Relaxed structures: BeCl2

The crystal structure of BeCl2 was changed from Ibam to fluorite or octahedral (1T). The composition was held, and the atoms and the lattice relaxed within each structure's symmetry.

BeCl2 (Fm-3m), unstable to distortion according to a learned potential, relaxed in PBE+D3(BJ) (Quantum ESPRESSO):
{"group": "Fm-3m", "cell": {"a": 5.929}, "sites": [["Be", "4a", 0, 0, 0], ["Cl", "8c", 0.25, 0.25, 0.25]]}

BeCl2 (P-3m1), relaxed in PBE+D3(BJ) (Quantum ESPRESSO):
{"group": "P-3m1", "cell": {"a": 3.231, "c": 5.731}, "sites": [["Be", "1a", 0, 0, 0], ["Cl", "2d", "1/3", "2/3", 0.219]]}
